Relaxed structures: Ta2Nb3VC3

In Ta2Nb3VC3, one V atom in 4 was replaced by Ti or Cr. All runs used one cell of 36 atoms, in which the atoms and the lattice relaxed.

Ta2Nb3VC3 (P3m1), relaxed in GAM (VASP):
{"group": "P3m1", "cell": {"a": 3.069, "c": 14.648}, "sites": [["C", "1b", "1/3", "2/3", 0.0097], ["C", "1b", "1/3", "2/3", 0.3264], ["C", "1b", "1/3", "2/3", 0.6684], ["Nb", "1a", 0, 0, 0.583], ["Nb", "1c", "2/3", "1/3", 0.4121], ["Nb", "1c", "2/3", "1/3", 0.754], ["Ta", "1a", 0, 0, 0.2415], ["Ta", "1a", 0, 0, 0.9233], ["V", "1c", "2/3", "1/3", 0.0815]]}

Ta2Nb3VC3 (P3m1), relaxed in HSE06 (our DFT code):
{"group": "P3m1", "cell": {"a": 3.078, "c": 14.606}, "sites": [["C", "1a", 0, 0, 0.3316], ["C", "1a", 0, 0, 0.6738], ["C", "1a", 0, 0, 0.9898], ["Nb", "1b", "1/3", "2/3", 0.246], ["Nb", "1b", "1/3", "2/3", 0.5878], ["Nb", "1c", "2/3", "1/3", 0.417], ["Ta", "1c", "2/3", "1/3", 0.0768], ["Ta", "1c", "2/3", "1/3", 0.759], ["V", "1b", "1/3", "2/3", 0.9181]]}

Ti substituting for V in Ta2Nb3VC3 (P3m1), 1 in 4, relaxed in r2SCAN (our DFT code):
{"group": "P3m1", "cell": {"a": 6.193, "c": 14.716}, "sites": [["C", "1b", "1/3", "2/3", 0.3316], ["C", "1b", "1/3", "2/3", 0.6728], ["C", "1b", "1/3", "2/3", 0.9913], ["C", "3d", 0.3333, 0.1666, 0.3316], ["C", "3d", 0.3335, 0.1668, 0.6732], ["C", "3d", 0.338, 0.169, 0.9929], ["Nb", "1a", 0, 0, 0.246], ["Nb", "1a", 0, 0, 0.5866], ["Nb", "1c", "2/3", "1/3", 0.417], ["Nb", "3d", 0.0001, 0.5001, 0.2458], ["Nb", "3d", 0.1667, 0.3334, 0.4171], ["Nb", "3d", 0.5004, 0.0007, 0.5867], ["Ta", "1c", "2/3", "1/3", 0.0787], ["Ta", "1c", "2/3", "1/3", 0.7594], ["Ta", "3d", 0.1667, 0.3334, 0.0777], ["Ta", "3d", 0.1673, 0.3346, 0.757], ["Ti", "1a", 0, 0, 0.9149], ["V", "3d", 0.0004, 0.5002, 0.9185]]}

Ti substituting for V in Ta2Nb3VC3 (P3m1), 1 in 4, relaxed in PBEsol (our DFT code):
{"group": "P3m1", "cell": {"a": 6.154, "c": 14.624}, "sites": [["C", "1b", "1/3", "2/3", 0.3317], ["C", "1b", "1/3", "2/3", 0.6723], ["C", "1b", "1/3", "2/3", 0.9912], ["C", "3d", 0.3332, 0.1666, 0.3317], ["C", "3d", 0.3335, 0.1668, 0.6728], ["C", "3d", 0.338, 0.169, 0.9927], ["Nb", "1a", 0, 0, 0.2464], ["Nb", "1a", 0, 0, 0.5868], ["Nb", "1c", "2/3", "1/3", 0.4169], ["Nb", "3d", 0.0002, 0.5001, 0.2462], ["Nb", "3d", 0.1667, 0.3334, 0.417], ["Nb", "3d", 0.5004, 0.0008, 0.5867], ["Ta", "1c", "2/3", "1/3", 0.0788], ["Ta", "1c", "2/3", "1/3", 0.7593], ["Ta", "3d", 0.1666, 0.3333, 0.0776], ["Ta", "3d", 0.1674, 0.3348, 0.757], ["Ti", "1a", 0, 0, 0.9149], ["V", "3d", 0.0004, 0.5002, 0.9188]]}

Ti substituting for V in Ta2Nb3VC3 (P3m1), 1 in 4, relaxed in GAM (VASP):
{"group": "P3m1", "cell": {"a": 6.145, "c": 14.703}, "sites": [["C", "1b", "1/3", "2/3", 0.3319], ["C", "1b", "1/3", "2/3", 0.672], ["C", "1b", "1/3", "2/3", 0.9907], ["C", "3d", 0.3332, 0.1666, 0.3319], ["C", "3d", 0.3335, 0.1668, 0.6725], ["C", "3d", 0.338, 0.169, 0.9923], ["Nb", "1a", 0, 0, 0.2467], ["Nb", "1a", 0, 0, 0.5871], ["Nb", "1c", "2/3", "1/3", 0.4167], ["Nb", "3d", 0.0002, 0.5001, 0.2466], ["Nb", "3d", 0.1667, 0.3333, 0.4169], ["Nb", "3d", 0.5004, 0.0007, 0.587], ["Ta", "1c", "2/3", "1/3", 0.0788], ["Ta", "1c", "2/3", "1/3", 0.7587], ["Ta", "3d", 0.1667, 0.3335, 0.0778], ["Ta", "3d", 0.1674, 0.3349, 0.7564], ["Ti", "1a", 0, 0, 0.9152], ["V", "3d", 0.0005, 0.5002, 0.9193]]}

Ti substituting for V in Ta2Nb3VC3 (P3m1), 1 in 4, relaxed in HSE06 (our DFT code):
{"group": "P3m1", "cell": {"a": 6.163, "c": 14.662}, "sites": [["C", "1b", "1/3", "2/3", 0.3319], ["C", "1b", "1/3", "2/3", 0.6721], ["C", "1b", "1/3", "2/3", 0.9902], ["C", "3d", 0.3333, 0.1667, 0.3319], ["C", "3d", 0.3334, 0.1667, 0.6727], ["C", "3d", 0.3387, 0.1694, 0.992], ["Nb", "1a", 0, 0, 0.2467], ["Nb", "1a", 0, 0, 0.5868], ["Nb", "1c", "2/3", "1/3", 0.4168], ["Nb", "3d", 0.0002, 0.5001, 0.2466], ["Nb", "3d", 0.1667, 0.3333, 0.417], ["Nb", "3d", 0.5004, 0.0007, 0.5869], ["Ta", "1c", "2/3", "1/3", 0.079], ["Ta", "1c", "2/3", "1/3", 0.7594], ["Ta", "3d", 0.1667, 0.3335, 0.0779], ["Ta", "3d", 0.1674, 0.3347, 0.7568], ["Ti", "1a", 0, 0, 0.9152], ["V", "3d", 0.0005, 0.5003, 0.9188]]}

Cr substituting for V in Ta2Nb3VC3 (P3m1), 1 in 4, relaxed in r2SCAN (our DFT code):
{"group": "P3m1", "cell": {"a": 6.188, "c": 14.597}, "sites": [["C", "1b", "1/3", "2/3", 0.331], ["C", "1b", "1/3", "2/3", 0.6756], ["C", "1b", "1/3", "2/3", 0.9903], ["C", "3d", 0.3327, 0.1664, 0.9894], ["C", "3d", 0.333, 0.1665, 0.6754], ["C", "3d", 0.3333, 0.1667, 0.3309], ["Cr", "1a", 0, 0, 0.9207], ["Nb", "1a", 0, 0, 0.2444], ["Nb", "1a", 0, 0, 0.5883], ["Nb", "1c", "2/3", "1/3", 0.4172], ["Nb", "3d", 0.0003, 0.5002, 0.5882], ["Nb", "3d", 0.1666, 0.3333, 0.4172], ["Nb", "3d", 0.5, 0.0001, 0.2445], ["Ta", "1c", "2/3", "1/3", 0.0753], ["Ta", "1c", "2/3", "1/3", 0.7597], ["Ta", "3d", 0.1664, 0.3327, 0.0752], ["Ta", "3d", 0.1664, 0.3328, 0.761], ["V", "3d", 0.5005, 0.001, 0.9173]]}

Cr substituting for V in Ta2Nb3VC3 (P3m1), 1 in 4, relaxed in PBEsol (our DFT code):
{"group": "P3m1", "cell": {"a": 6.149, "c": 14.513}, "sites": [["C", "1b", "1/3", "2/3", 0.3311], ["C", "1b", "1/3", "2/3", 0.675], ["C", "1b", "1/3", "2/3", 0.9901], ["C", "3d", 0.3323, 0.1661, 0.9893], ["C", "3d", 0.333, 0.1665, 0.6749], ["C", "3d", "1/3", "1/6", 0.3311], ["Cr", "1a", 0, 0, 0.9208], ["Nb", "1a", 0, 0, 0.2449], ["Nb", "1a", 0, 0, 0.5883], ["Nb", "1c", "2/3", "1/3", 0.4172], ["Nb", "3d", 0.0003, 0.5002, 0.5882], ["Nb", "3d", 0.1666, 0.3333, 0.4172], ["Nb", "3d", 0.5, 0.0001, 0.245], ["Ta", "1c", "2/3", "1/3", 0.0752], ["Ta", "1c", "2/3", "1/3", 0.7597], ["Ta", "3d", 0.1664, 0.3328, 0.7608], ["Ta", "3d", 0.1664, 0.3328, 0.0753], ["V", "3d", 0.5004, 0.0008, 0.9175]]}

Cr substituting for V in Ta2Nb3VC3 (P3m1), 1 in 4, relaxed in GAM (VASP):
{"group": "P3m1", "cell": {"a": 6.139, "c": 14.593}, "sites": [["C", "1b", "1/3", "2/3", 0.3313], ["C", "1b", "1/3", "2/3", 0.6747], ["C", "1b", "1/3", "2/3", 0.9897], ["C", "3d", 0.3327, 0.1663, 0.9889], ["C", "3d", 0.333, 0.1665, 0.6745], ["C", "3d", 0.3333, 0.1667, 0.3313], ["Cr", "1a", 0, 0, 0.9216], ["Nb", "1a", 0, 0, 0.2454], ["Nb", "1a", 0, 0, 0.5886], ["Nb", "1c", "2/3", "1/3", 0.417], ["Nb", "3d", 0.0003, 0.5002, 0.5886], ["Nb", "3d", 0.1666, 0.3333, 0.417], ["Nb", "3d", 0.5, 0.0001, 0.2454], ["Ta", "1c", "2/3", "1/3", 0.0754], ["Ta", "1c", "2/3", "1/3", 0.7589], ["Ta", "3d", 0.1663, 0.3326, 0.0754], ["Ta", "3d", 0.1663, 0.3327, 0.76], ["V", "3d", 0.5004, 0.0008, 0.9181]]}

Cr substituting for V in Ta2Nb3VC3 (P3m1), 1 in 4, relaxed in HSE06 (our DFT code):
{"group": "P3m1", "cell": {"a": 6.16, "c": 14.53}, "sites": [["C", "1b", "1/3", "2/3", 0.3311], ["C", "1b", "1/3", "2/3", 0.6753], ["C", "1b", "1/3", "2/3", 0.9892], ["C", "3d", 0.3328, 0.1664, 0.6751], ["C", "3d", 0.3334, 0.1667, 0.3311], ["C", "3d", 0.3344, 0.1672, 0.9884], ["Cr", "1a", 0, 0, 0.9224], ["Nb", "1a", 0, 0, 0.2448], ["Nb", "1a", 0, 0, 0.5886], ["Nb", "1c", "2/3", "1/3", 0.417], ["Nb", "3d", 0.0003, 0.5002, 0.5886], ["Nb", "3d", 0.1666, 0.3332, 0.4171], ["Nb", "3d", 0.5, 0, 0.245], ["Ta", "1c", "2/3", "1/3", 0.0753], ["Ta", "1c", "2/3", "1/3", 0.76], ["Ta", "3d", 0.1663, 0.3325, 0.7612], ["Ta", "3d", 0.1663, 0.3325, 0.0746], ["V", "3d", 0.5007, 0.0013, 0.9176]]}
